Relaxed structures from a DFT study of Cu on Si's site in Si2ON2 (Cmc21)

They can include metastable forms and reference structures, such as a clean host or a free molecule. Learned potentials proposed many of the starting structures, and made any amorphous part.

A periodic cell (CuN32O16Si31, charge -2, net moment 1 μB), relaxed in DD-RSH-CAM:
80
Lattice="8.8846 -5.5009 0 -8.8846 -5.5009 0 0 -5.5009 -9.712" pbc="T T T"
Si -2.956 -12.901 -9.697
Si -1.57 -10.173 -9.69
Si -2.851 -7.397 -9.7
O 4.485 -12.526 -9.614
Si 7.242 -10.11 -9.615
O -4.513 -12.567 -9.547
O 0.014 -9.938 -9.501
O -0.237 -15.168 -9.13
N 1.978 -11.712 -8.965
N 2.544 -9.013 -8.971
N 2.685 -14.371 -8.924
N -2.012 -11.665 -8.932
N 6.883 -11.656 -8.908
N -2.457 -8.905 -8.929
N 6.187 -8.914 -8.94
N 1.814 -6.387 -8.94
Si 1.595 -11.868 -7.304
Si -1.564 -11.814 -7.28
Si -5.964 -9.083 -7.321
Si -2.845 -9.052 -7.255
Si 2.84 -9.085 -7.285
Si 5.956 -9.039 -7.255
Si -1.57 -6.278 -7.263
Si 1.552 -6.336 -7.324
O 0.005 -12.1 -7.099
O -4.39 -9.34 -6.958
O 4.405 -9.31 -6.955
O -0.023 -6.532 -6.947
N -2.458 -13.053 -6.501
N 2.475 -13.108 -6.515
N -6.849 -10.357 -6.54
N 1.972 -10.363 -6.54
N -1.934 -10.31 -6.506
N 6.855 -10.298 -6.498
N -2.44 -7.558 -6.495
N 2.421 -7.605 -6.521
Si 1.618 -10.22 -4.863
Si -6.011 -7.479 -4.875
Si 2.874 -7.458 -4.888
Si -1.563 -4.662 -4.858
Si 1.604 -4.721 -4.897
Si -1.537 -10.167 -4.84
Si -2.851 -7.421 -4.84
Si 6.034 -7.4 -4.837
O 4.454 -7.154 -4.67
O 0.021 -4.438 -4.687
O 0.039 -9.929 -4.644
O -4.431 -7.204 -4.64
N 1.97 -11.744 -4.152
N -1.985 -11.637 -4.058
N -6.4 -8.975 -4.107
N 2.528 -8.953 -4.141
N -2.403 -8.899 -4.065
N 6.488 -8.882 -4.075
N 1.983 -6.209 -4.105
N -1.997 -6.142 -4.07
Si 2.903 -9.099 -2.459
Si -7.259 -6.327 -2.464
Si -2.847 -9.063 -2.407
Si 1.592 -6.356 -2.439
Si -1.578 -6.311 -2.411
Si 7.35 -6.283 -2.393
Si 2.872 -3.601 -2.44
Si -2.812 -3.533 -2.417
O 0.029 -12.084 -2.265
O -4.424 -9.362 -2.253
O 4.506 -9.265 -2.259
O -0.002 -6.593 -2.243
N 2.082 -10.377 -1.85
N -6.433 -7.633 -1.688
N 2.482 -7.598 -1.689
N 1.987 -4.862 -1.675
N -1.96 -10.3 -1.613
N -2.485 -7.555 -1.641
N 6.497 -7.564 -1.634
N -1.959 -4.812 -1.644
Cu 1.419 -10.138 -0.071
Si 2.919 -7.459 -0.008
Si 1.603 -4.723 -0.003
Si 2.796 -1.95 0.001

A periodic cell (CuN32O16Si31, charge -3), relaxed in DD-RSH-CAM:
80
Lattice="8.8846 -5.5009 0 -8.8846 -5.5009 0 0 -5.5009 -9.712" pbc="T T T"
Si -2.966 -12.917 -9.705
Si -1.582 -10.173 -9.689
Si 1.6 -10.235 -9.706
Si 2.789 -7.455 -9.706
Si -2.851 -7.375 -9.706
O -4.515 -12.556 -9.574
O 4.5 -12.445 -9.636
Si 7.274 -10.08 -9.632
O 0.005 -9.938 -9.494
O -0.258 -15.023 -9.198
N 1.968 -11.728 -8.961
N 2.563 -9.038 -8.972
N 6.132 -8.934 -8.951
N -2.017 -11.673 -8.938
N 6.926 -11.651 -8.922
N -6.049 -8.865 -8.911
N -2.479 -8.901 -8.928
N 1.809 -6.453 -8.908
Si 1.595 -11.878 -7.297
Si -1.561 -11.825 -7.288
Si -5.937 -9.092 -7.319
Si 2.829 -9.085 -7.276
Si 5.939 -9.048 -7.267
Si -1.561 -6.27 -7.272
Si 1.551 -6.33 -7.324
Si -2.847 -9.056 -7.248
O 0.003 -12.117 -7.092
O -4.373 -9.363 -6.877
O 4.393 -9.312 -6.927
O -0.024 -6.515 -6.917
N -2.467 -13.06 -6.511
N 2.476 -13.118 -6.513
N -6.839 -10.358 -6.531
N 1.963 -10.368 -6.529
N -1.915 -10.314 -6.517
N 6.844 -10.299 -6.499
N -2.442 -7.554 -6.503
N 2.409 -7.607 -6.506
Si -6.025 -7.488 -4.872
Si 2.869 -7.455 -4.885
Si -1.573 -4.666 -4.859
Si 1.6 -4.723 -4.898
Si -1.534 -10.173 -4.845
Si 1.62 -10.226 -4.836
Si -2.861 -7.428 -4.848
Si 6.023 -7.407 -4.846
O 4.45 -7.131 -4.671
O 0.012 -4.434 -4.684
O 0.035 -9.918 -4.638
O -4.44 -7.203 -4.64
N 1.94 -11.772 -4.162
N 2.547 -8.948 -4.153
N -1.988 -11.647 -4.074
N -6.409 -8.982 -4.1
N -2.418 -8.91 -4.074
N 6.458 -8.895 -4.076
N -2 -6.152 -4.073
N 1.973 -6.207 -4.099
Si 2.863 -9.103 -2.451
Si -7.301 -6.318 -2.455
Si -2.856 -9.078 -2.41
Si 1.597 -6.356 -2.429
Si -1.577 -6.317 -2.411
Si 7.335 -6.298 -2.402
Si 2.857 -3.588 -2.432
Si -2.848 -3.546 -2.413
O -0.003 -12.157 -2.289
O -4.437 -9.351 -2.259
O 4.475 -9.302 -2.242
O -0.002 -6.59 -2.244
N 1.946 -10.33 -1.954
N -6.443 -7.621 -1.685
N -2.481 -7.567 -1.651
N 2.508 -7.577 -1.691
N 1.973 -4.853 -1.671
N -1.982 -10.322 -1.628
N 6.473 -7.576 -1.645
N -1.97 -4.819 -1.645
Si 2.945 -7.463 -0.004
Cu -7.342 -4.668 -0.032

A periodic cell (CuN32O16Si31, net moment 3 μB), relaxed in HSE06:
80
Lattice="8.8846 -5.5009 0 -8.8846 -5.5009 0 0 -5.5009 -9.712" pbc="T T T"
Si -2.925 -12.895 -9.707
Si -1.556 -10.18 -9.708
Si 7.255 -10.101 -9.648
O 4.474 -12.63 -9.51
O -4.487 -12.495 -9.5
O 0.021 -9.88 -9.465
O -0.197 -15.086 -9.166
N 1.959 -11.71 -8.965
N 2.535 -8.971 -8.974
N 6.193 -8.921 -8.957
N 1.854 -6.313 -8.967
N 2.533 -14.382 -8.924
N -1.966 -11.677 -8.948
N 6.917 -11.653 -8.94
N -2.448 -8.917 -8.95
Si -1.571 -11.831 -7.282
Si 1.573 -11.849 -7.289
Si -2.83 -9.071 -7.284
Si 2.855 -9.089 -7.282
Si 5.965 -9.056 -7.264
Si 1.54 -6.35 -7.284
Si -1.593 -6.299 -7.275
Si -5.98 -9.104 -7.229
O 0.002 -12.164 -7.063
O -4.412 -9.43 -7.093
O 4.41 -9.387 -6.953
O -0.028 -6.629 -6.998
N -2.496 -13.056 -6.516
N 2.498 -13.095 -6.534
N -6.913 -10.349 -6.538
N -1.925 -10.315 -6.519
N 1.937 -10.342 -6.546
N 6.896 -10.303 -6.518
N -2.5 -7.562 -6.522
N 2.464 -7.588 -6.531
Si 1.588 -10.194 -4.863
Si -6.014 -7.452 -4.86
Si 2.883 -7.439 -4.873
Si -1.581 -4.659 -4.858
Si 1.57 -4.705 -4.866
Si -1.55 -10.158 -4.846
Si -2.866 -7.417 -4.848
Si 6.027 -7.397 -4.841
O 0.024 -9.843 -4.612
O -4.446 -7.13 -4.617
O 4.448 -7.085 -4.626
O 0.003 -4.371 -4.642
N -1.944 -11.653 -4.078
N 1.924 -11.729 -4.149
N -6.377 -8.972 -4.121
N 2.543 -8.957 -4.135
N -2.462 -8.913 -4.086
N 6.424 -8.901 -4.089
N -1.97 -6.159 -4.091
N 1.942 -6.21 -4.114
Si 2.918 -9.106 -2.461
Si -7.282 -6.36 -2.459
Si -2.851 -9.075 -2.415
Si 1.564 -6.361 -2.448
Si -1.58 -6.326 -2.424
Si 7.348 -6.295 -2.407
Si -2.821 -3.55 -2.42
Si 2.889 -3.622 -2.448
O 0.027 -12.147 -2.199
O -4.423 -9.436 -2.209
O 4.495 -9.338 -2.171
O -0.008 -6.666 -2.204
N 2.046 -10.378 -1.798
N -6.39 -7.627 -1.7
N -2.517 -7.554 -1.662
N 2.501 -7.594 -1.698
N 6.45 -7.555 -1.659
N 1.964 -4.862 -1.683
N -1.923 -4.812 -1.666
N -1.917 -10.294 -1.638
Si 2.91 -7.376 -0.058
Cu -7.471 -4.658 -0.051
Si 1.586 -4.694 -0.016
Si 2.866 -1.952 -0.033
Si -2.821 -1.913 0

A periodic cell (CuN32O16Si31, net moment 3 μB), relaxed in DD-RSH-CAM:
80
Lattice="8.8846 -5.5009 0 -8.8846 -5.5009 0 0 -5.5009 -9.712" pbc="T T T"
Si -2.938 -12.9 -9.702
Si -1.566 -10.194 -9.704
O 4.49 -12.659 -9.575
Si 7.208 -10.105 -9.633
O -4.51 -12.527 -9.523
O 0.016 -9.947 -9.49
O -0.26 -15.15 -9.151
N 2.496 -8.979 -8.957
N 2.566 -14.354 -8.899
N -2.003 -11.676 -8.932
N 1.99 -11.711 -8.948
N 6.87 -11.655 -8.926
N -2.429 -8.92 -8.936
N 6.157 -8.918 -8.946
N 1.901 -6.316 -8.932
Si -1.575 -11.827 -7.277
Si 1.571 -11.84 -7.281
Si -2.817 -9.065 -7.273
Si 2.845 -9.084 -7.267
Si 5.954 -9.048 -7.256
Si -1.6 -6.288 -7.28
Si -5.964 -9.075 -7.223
Si 1.548 -6.339 -7.231
O -0.001 -12.111 -7.097
O -4.399 -9.364 -7.091
O -0.021 -6.576 -7.071
O 4.398 -9.329 -6.96
N -2.47 -13.065 -6.504
N 2.463 -13.097 -6.515
N -6.866 -10.349 -6.524
N -1.945 -10.325 -6.503
N 1.953 -10.343 -6.533
N 6.863 -10.31 -6.51
N -2.454 -7.57 -6.506
N 2.449 -7.588 -6.51
Si 1.595 -10.199 -4.854
Si -6.016 -7.46 -4.858
Si 2.899 -7.451 -4.861
Si -1.579 -4.675 -4.861
Si 1.582 -4.714 -4.859
Si -1.548 -10.169 -4.836
Si -2.859 -7.43 -4.843
Si 6.046 -7.407 -4.835
O -4.442 -7.197 -4.656
O 4.466 -7.141 -4.651
O 0.009 -4.448 -4.688
O 0.026 -9.896 -4.635
N -1.956 -11.652 -4.062
N 1.952 -11.73 -4.15
N -6.411 -8.964 -4.108
N 2.533 -8.95 -4.134
N -2.44 -8.914 -4.072
N 6.476 -8.897 -4.083
N -1.997 -6.158 -4.079
N 1.983 -6.206 -4.103
Si 2.931 -9.102 -2.469
Si -7.26 -6.325 -2.467
Si -2.862 -9.066 -2.412
Si 1.568 -6.365 -2.446
Si -1.586 -6.325 -2.419
Si 7.354 -6.279 -2.395
Si 2.867 -3.62 -2.447
Si -2.798 -3.541 -2.424
O 0.042 -12.036 -2.207
O -4.44 -9.356 -2.232
O 4.516 -9.25 -2.231
O -0.009 -6.618 -2.239
N 2.138 -10.393 -1.812
N -6.45 -7.645 -1.685
N 2.472 -7.606 -1.685
N 1.983 -4.875 -1.672
N -1.95 -4.824 -1.654
N -1.977 -10.303 -1.621
N -2.502 -7.559 -1.646
N 6.51 -7.569 -1.647
Cu 1.317 -10.122 -0.167
Si 2.925 -7.38 -0.054
Si 1.581 -4.721 -0.013
Si 2.869 -2.005 -0.048
Si -2.812 -1.928 -0.005

A periodic cell (CuN32O16Si31, charge -3), relaxed in r2SCAN:
80
Lattice="8.8846 -5.5009 0 -8.8846 -5.5009 0 0 -5.5009 -9.712" pbc="T T T"
Si -2.971 -12.907 -9.704
Si -1.58 -10.157 -9.691
Si 1.603 -10.23 -9.709
Si -2.849 -7.35 -9.706
Si 2.785 -7.438 -9.708
O 4.495 -12.381 -9.587
Si 7.332 -10.056 -9.636
O -4.521 -12.492 -9.522
O 0.011 -9.878 -9.454
O -0.214 -14.926 -9.165
N -1.988 -11.675 -8.951
N 1.933 -11.748 -8.975
N 2.603 -9.044 -8.987
N -6.021 -8.918 -8.957
N 6.121 -8.944 -8.968
N 6.995 -11.647 -8.94
N -2.51 -8.895 -8.941
N 1.729 -6.461 -8.941
Si 1.587 -11.891 -7.301
Si -1.561 -11.831 -7.291
Si -5.94 -9.116 -7.341
Si -2.859 -9.064 -7.255
Si 2.839 -9.098 -7.285
Si 5.942 -9.06 -7.274
Si -1.556 -6.28 -7.268
Si 1.537 -6.343 -7.331
O -0.002 -12.183 -7.047
O -4.381 -9.435 -6.856
O 4.4 -9.385 -6.895
O -0.028 -6.584 -6.859
N -6.876 -10.356 -6.551
N -2.506 -13.05 -6.526
N 2.509 -13.119 -6.537
N 1.927 -10.363 -6.548
N -1.881 -10.301 -6.535
N 6.88 -10.291 -6.511
N 2.454 -7.6 -6.528
N -2.494 -7.541 -6.521
Si -1.532 -10.156 -4.852
Si -6.027 -7.482 -4.879
Si 2.873 -7.448 -4.886
Si -1.573 -4.653 -4.858
Si 1.599 -4.718 -4.903
Si 1.614 -10.217 -4.844
Si -2.871 -7.414 -4.848
Si 6.019 -7.394 -4.849
O 0.015 -4.369 -4.65
O 0.036 -9.837 -4.613
O -4.449 -7.133 -4.6
O 4.447 -7.061 -4.634
N 1.9 -11.777 -4.176
N 2.582 -8.962 -4.165
N -1.951 -11.649 -4.09
N -6.372 -8.992 -4.114
N -2.453 -8.912 -4.086
N 6.418 -8.898 -4.086
N -1.97 -6.155 -4.083
N 1.936 -6.218 -4.112
Si -7.312 -6.328 -2.454
Si -2.846 -9.084 -2.408
Si 2.851 -9.117 -2.445
Si 1.596 -6.365 -2.431
Si -1.576 -6.321 -2.41
Si 7.348 -6.309 -2.407
Si -2.863 -3.552 -2.412
Si 2.869 -3.596 -2.435
O -0.001 -12.255 -2.265
O -4.426 -9.422 -2.22
O 4.462 -9.379 -2.198
O -0.002 -6.652 -2.205
N 1.868 -10.312 -1.944
N -6.395 -7.605 -1.699
N -2.518 -7.554 -1.662
N 2.546 -7.57 -1.704
N 6.425 -7.558 -1.661
N -1.936 -4.804 -1.657
N 1.943 -4.845 -1.685
N -1.906 -10.303 -1.641
Si 2.948 -7.47 -0.007
Cu -7.363 -4.689 -0.045
